Relaxed structures from a DFT study of interstitial O in C (Fd-3m); neutral

They can include metastable forms, forms that only their symmetry keeps from distorting, and reference structures, such as a clean host or a free molecule. Many lattices were held, and may come from another functional.

A supercell with the defect (64 C and 1 O atoms), relaxed in r2SCAN:
65
Lattice="0 0 7.1222 0 -7.1222 0 7.1222 0 0" pbc="T T T"
O 6.799 -7.118 0.319
C 4.016 -6.682 0.44
C 0.444 -3.107 0.443
C 3.974 -3.147 0.438
C 5.653 -1.482 0.359
C 2.228 -1.308 0.45
C 2.261 -4.86 0.459
C 5.824 -4.891 0.462
C 0.686 -6.437 0.672
C 3.148 -5.772 1.347
C 4.902 -4.008 1.332
C 3.112 -2.218 1.331
C 6.659 -2.225 1.296
C 4.889 -0.462 1.307
C 1.352 -3.966 1.355
C 1.443 -0.383 1.41
C 6.761 -5.634 1.467
C 5.813 -6.654 2.231
C 4.024 -4.89 2.229
C 2.23 -3.09 2.23
C 5.788 -3.107 2.219
C 0.446 -1.298 2.204
C 4.004 -1.329 2.218
C 2.288 -6.654 2.28
C 0.474 -4.801 2.311
C 4.902 -5.787 3.116
C 3.12 -3.998 3.118
C 6.682 -3.968 3.147
C 1.324 -2.207 3.109
C 4.891 -2.226 3.096
C 3.128 -0.435 3.129
C 6.68 -0.434 3.104
C 1.359 -5.759 3.153
C 0.45 -6.67 4.006
C 3.991 -6.681 3.992
C 2.235 -4.885 4.03
C 5.789 -4.897 4.008
C 0.435 -3.106 4.007
C 4.002 -3.118 4
C 2.214 -1.326 4.003
C 5.773 -1.344 3.972
C 4.84 -0.462 4.832
C 3.117 -5.79 4.906
C 6.67 -5.809 4.892
C 1.326 -4.002 4.907
C 4.891 -4.026 4.89
C 6.661 -2.256 4.859
C 3.09 -2.231 4.885
C 1.319 -0.441 4.898
C 5.709 -6.733 5.677
C 0.417 -1.386 5.727
C 2.222 -6.675 5.801
C 0.44 -4.905 5.804
C 4.011 -4.909 5.796
C 2.213 -3.114 5.794
C 5.765 -3.15 5.768
C 3.967 -1.357 5.761
C 6.448 -0.68 6.434
C 4.809 -2.315 6.646
C 4.916 -5.818 6.674
C 1.393 -5.73 6.703
C 3.113 -4.01 6.686
C 6.677 -4.009 6.676
C 1.316 -2.211 6.68
C 3.114 -0.446 6.67

A supercell with the defect (216 C and 1 O atoms), relaxed in r2SCAN:
217
Lattice="0 0 10.6834 0 -10.6834 0 10.6834 0 0" pbc="T T T"
O 10.377 0 0.306
C 7.571 -10.254 0.435
C 5.797 -8.459 0.447
C 4.021 -6.664 0.45
C 7.574 -6.684 0.446
C 2.227 -4.889 0.447
C 5.776 -4.909 0.442
C 9.344 -4.903 0.442
C 7.517 -3.167 0.431
C 0.436 -3.118 0.435
C 4.002 -3.113 0.445
C 9.211 -1.489 0.356
C 5.781 -1.341 0.441
C 4.018 -10.23 0.452
C 9.39 -8.453 0.465
C 2.279 -8.405 0.466
C 0.456 -6.665 0.455
C 2.231 -1.306 0.454
C 0.694 -9.995 0.677
C 6.688 -9.352 1.332
C 4.912 -7.56 1.341
C 8.47 -7.568 1.339
C 3.127 -5.771 1.342
C 6.679 -5.791 1.335
C 10.241 -5.78 1.339
C 1.333 -3.999 1.332
C 4.894 -4.005 1.335
C 8.446 -4.018 1.328
C 3.116 -2.216 1.336
C 6.665 -2.238 1.328
C 10.218 -2.231 1.293
C 8.449 -0.468 1.304
C 4.903 -0.443 1.337
C 3.155 -9.324 1.359
C 1.364 -7.522 1.365
C 1.451 -0.381 1.421
C 10.328 -9.195 1.473
C 5.796 -10.237 2.225
C 9.38 -10.215 2.234
C 7.579 -8.46 2.225
C 4.031 -8.442 2.239
C 5.796 -6.675 2.228
C 9.356 -6.666 2.237
C 2.245 -6.648 2.241
C 0.447 -4.887 2.227
C 4.01 -4.887 2.228
C 7.566 -4.9 2.225
C 2.223 -3.105 2.222
C 5.783 -3.117 2.224
C 9.344 -3.115 2.213
C 0.451 -1.299 2.208
C 4.014 -1.329 2.232
C 7.565 -1.339 2.215
C 2.302 -10.211 2.295
C 0.482 -8.357 2.322
C 4.913 -9.342 3.125
C 8.468 -9.344 3.118
C 3.131 -7.553 3.129
C 6.686 -7.567 3.117
C 1.342 -5.767 3.128
C 4.902 -5.781 3.118
C 8.458 -5.783 3.117
C 3.116 -3.996 3.117
C 6.676 -4.006 3.112
C 10.237 -3.999 3.11
C 1.332 -2.211 3.106
C 4.898 -2.224 3.115
C 8.459 -2.224 3.104
C 6.681 -0.446 3.111
C 10.248 -0.43 3.113
C 1.367 -9.315 3.163
C 10.253 -7.516 3.167
C 3.153 -0.431 3.151
C 0.457 -10.226 4.016
C 4.029 -10.233 4.026
C 7.572 -10.238 4.002
C 5.797 -8.455 4.01
C 2.246 -8.44 4.036
C 9.356 -8.446 4.018
C 4.015 -6.669 4.014
C 7.572 -6.677 4.007
C 0.451 -6.646 4.036
C 2.229 -4.884 4.011
C 5.788 -4.895 4.006
C 9.348 -4.892 4.004
C 0.444 -3.107 3.998
C 4.005 -3.111 4.006
C 7.567 -3.117 3.997
C 2.231 -1.327 4.009
C 5.788 -1.335 4.003
C 9.351 -1.331 3.995
C 3.13 -9.34 4.914
C 6.681 -9.348 4.895
C 10.243 -9.342 4.902
C 1.343 -7.553 4.916
C 4.903 -7.565 4.902
C 8.459 -7.566 4.901
C 3.119 -5.78 4.902
C 6.678 -5.788 4.895
C 10.241 -5.774 4.908
C 1.334 -3.998 4.895
C 4.894 -4.005 4.894
C 8.455 -4.009 4.887
C 3.113 -2.223 4.896
C 6.674 -2.228 4.886
C 10.236 -2.224 4.887
C 1.34 -0.44 4.9
C 4.902 -0.443 4.901
C 8.458 -0.446 4.887
C 2.229 -10.235 5.793
C 5.783 -10.241 5.781
C 9.347 -10.24 5.781
C 0.449 -8.454 5.795
C 4.013 -8.454 5.798
C 7.568 -8.459 5.785
C 2.23 -6.67 5.799
C 5.789 -6.678 5.789
C 9.349 -6.678 5.79
C 0.443 -4.894 5.787
C 4.006 -4.894 5.789
C 7.565 -4.902 5.781
C 2.223 -3.113 5.785
C 5.782 -3.119 5.78
C 9.343 -3.124 5.771
C 0.443 -1.336 5.78
C 4.002 -1.335 5.786
C 7.559 -1.341 5.77
C 8.451 -9.354 6.669
C 1.336 -9.349 6.682
C 4.897 -9.348 6.681
C 3.118 -7.565 6.686
C 6.678 -7.572 6.678
C 10.238 -7.571 6.682
C 1.335 -5.785 6.683
C 4.895 -5.789 6.678
C 8.455 -5.797 6.673
C 3.111 -4.005 6.677
C 6.669 -4.015 6.669
C 10.233 -4.019 6.663
C 1.329 -2.228 6.672
C 4.885 -2.229 6.671
C 8.444 -2.241 6.652
C 6.657 -0.451 6.655
C 10.231 -0.453 6.665
C 3.113 -0.445 6.68
C 7.532 -10.252 7.531
C 0.434 -3.14 7.542
C 9.324 -1.359 7.528
C 0.441 -10.246 7.562
C 4.003 -10.239 7.57
C 2.225 -8.46 7.575
C 5.787 -8.461 7.57
C 9.348 -8.467 7.568
C 0.445 -6.682 7.572
C 4.006 -6.678 7.572
C 7.567 -6.687 7.567
C 2.223 -4.896 7.57
C 5.781 -4.903 7.565
C 9.342 -4.913 7.556
C 3.997 -3.118 7.565
C 7.554 -3.131 7.552
C 2.219 -1.335 7.569
C 5.77 -1.343 7.553
C 8.443 -4.035 8.438
C 10.217 -2.279 8.404
C 6.647 -2.244 8.437
C 8.388 -0.472 8.382
C 6.674 -9.357 8.453
C 10.23 -9.378 8.452
C 3.115 -9.349 8.464
C 1.333 -7.573 8.466
C 4.898 -7.57 8.46
C 8.461 -7.578 8.46
C 3.113 -5.787 8.46
C 6.672 -5.8 8.455
C 10.236 -5.794 8.456
C 1.329 -4.008 8.455
C 4.884 -4.013 8.454
C 3.108 -2.224 8.459
C 1.317 -0.449 8.458
C 4.89 -0.448 8.454
C 9.262 -10.303 9.232
C 5.783 -10.243 9.344
C 5.788 -6.685 9.349
C 9.351 -6.685 9.35
C 0.442 -4.902 9.345
C 4.001 -4.898 9.348
C 7.556 -4.916 9.341
C 9.318 -3.162 9.319
C 2.218 -3.11 9.35
C 5.768 -3.131 9.34
C 0.412 -1.401 9.277
C 7.521 -1.369 9.316
C 4.002 -1.334 9.347
C 2.225 -10.234 9.366
C 0.446 -8.468 9.37
C 4.011 -8.455 9.354
C 7.578 -8.472 9.351
C 2.228 -6.675 9.355
C 10.006 -0.689 9.989
C 8.475 -9.385 10.232
C 4.903 -9.347 10.24
C 6.685 -7.576 10.239
C 10.248 -7.565 10.247
C 3.141 -7.543 10.25
C 1.338 -5.782 10.241
C 4.896 -5.789 10.24
C 8.456 -5.797 10.236
C 3.111 -4.001 10.239
C 6.647 -4.038 10.233
C 10.229 -4.018 10.227
C 8.361 -2.326 10.202
C 1.314 -2.216 10.238
C 4.888 -2.229 10.235
C 6.667 -0.458 10.226
C 3.121 -0.438 10.243
C 1.406 -9.282 10.271

A supercell with the defect (64 C and 1 O atoms), relaxed in HSE06 with r2SCAN's correction to the forces for the k-mesh:
65
Lattice="0 0 7.0868 0 -7.0868 0 7.0868 0 0" pbc="T T T"
O 6.766 0 0.32
C 3.999 -6.653 0.437
C 0.445 -3.096 0.44
C 3.957 -3.136 0.436
C 5.628 -1.477 0.358
C 2.22 -1.306 0.446
C 5.798 -4.872 0.458
C 2.252 -4.84 0.456
C 0.686 -6.408 0.669
C 3.133 -5.746 1.341
C 4.879 -3.991 1.326
C 1.346 -3.95 1.348
C 3.098 -2.21 1.325
C 6.627 -2.215 1.291
C 4.868 -0.462 1.301
C 1.436 -0.385 1.404
C 6.727 -5.61 1.46
C 5.787 -6.625 2.217
C 4.007 -4.869 2.217
C 2.223 -3.079 2.218
C 5.763 -3.096 2.206
C 0.447 -1.296 2.191
C 3.987 -1.326 2.206
C 2.28 -6.624 2.268
C 0.476 -4.781 2.3
C 4.879 -5.761 3.101
C 1.353 -5.733 3.137
C 3.105 -3.981 3.103
C 6.649 -3.951 3.132
C 1.319 -2.198 3.094
C 4.868 -2.218 3.082
C 3.114 -0.436 3.114
C 6.648 -0.434 3.09
C 3.975 -6.651 3.971
C 0.45 -6.641 3.985
C 2.228 -4.864 4.009
C 5.763 -4.877 3.987
C 0.437 -3.094 3.986
C 3.985 -3.106 3.98
C 2.206 -1.323 3.981
C 5.748 -1.34 3.952
C 6.629 -2.246 4.837
C 4.817 -0.463 4.809
C 3.104 -5.763 4.882
C 6.639 -5.781 4.869
C 1.321 -3.984 4.883
C 4.867 -4.008 4.866
C 3.076 -2.223 4.861
C 1.314 -0.442 4.875
C 5.684 -6.702 5.649
C 5.74 -3.137 5.739
C 0.42 -1.383 5.698
C 3.952 -1.354 5.732
C 2.214 -6.645 5.771
C 0.441 -4.885 5.773
C 3.995 -4.888 5.766
C 2.205 -3.102 5.764
C 6.416 -0.679 6.403
C 4.894 -5.791 6.641
C 6.646 -3.99 6.643
C 4.786 -2.306 6.612
C 1.312 -2.202 6.647
C 3.1 -0.446 6.638
C 1.387 -5.704 6.669
C 3.099 -3.992 6.652

A supercell with the defect (64 C and 1 O atoms), relaxed in PBEsol with r2SCAN's correction to the forces for the k-mesh:
65
Lattice="0 0 7.1099 0 -7.1099 0 7.1099 0 0" pbc="T T T"
O 6.783 -0.002 0.331
C 4.013 -6.675 0.44
C 0.448 -3.107 0.442
C 3.97 -3.147 0.439
C 5.646 -1.484 0.362
C 2.229 -1.311 0.449
C 2.26 -4.857 0.459
C 5.818 -4.888 0.46
C 0.691 -6.429 0.671
C 3.144 -5.766 1.346
C 4.896 -4.004 1.331
C 3.109 -2.218 1.331
C 6.65 -2.223 1.296
C 4.883 -0.464 1.308
C 1.352 -3.963 1.354
C 1.444 -0.388 1.409
C 6.749 -5.626 1.467
C 5.806 -6.647 2.227
C 4.021 -4.885 2.225
C 2.231 -3.089 2.226
C 5.782 -3.106 2.215
C 0.45 -1.301 2.198
C 4.001 -1.331 2.215
C 2.289 -6.646 2.276
C 0.479 -4.796 2.309
C 1.359 -5.752 3.148
C 4.896 -5.78 3.113
C 3.117 -3.994 3.114
C 6.671 -3.963 3.143
C 1.324 -2.206 3.104
C 4.885 -2.226 3.093
C 3.125 -0.438 3.125
C 6.671 -0.436 3.1
C 0.453 -6.663 3.999
C 3.989 -6.673 3.985
C 2.237 -4.88 4.023
C 5.783 -4.893 4.001
C 0.439 -3.104 4.001
C 3.999 -3.117 3.994
C 2.215 -1.328 3.995
C 5.768 -1.345 3.966
C 4.834 -0.465 4.825
C 3.115 -5.783 4.899
C 6.662 -5.8 4.885
C 1.327 -3.997 4.9
C 4.884 -4.021 4.882
C 6.651 -2.253 4.854
C 3.087 -2.231 4.877
C 1.321 -0.443 4.891
C 5.705 -6.722 5.667
C 0.424 -1.387 5.718
C 2.223 -6.667 5.79
C 0.444 -4.901 5.792
C 4.009 -4.905 5.786
C 2.214 -3.113 5.784
C 5.76 -3.148 5.758
C 3.966 -1.359 5.751
C 6.439 -0.682 6.423
C 4.801 -2.315 6.634
C 4.912 -5.81 6.664
C 1.392 -5.724 6.689
C 3.11 -4.006 6.674
C 6.668 -4.004 6.666
C 1.318 -2.21 6.67
C 3.112 -0.448 6.66
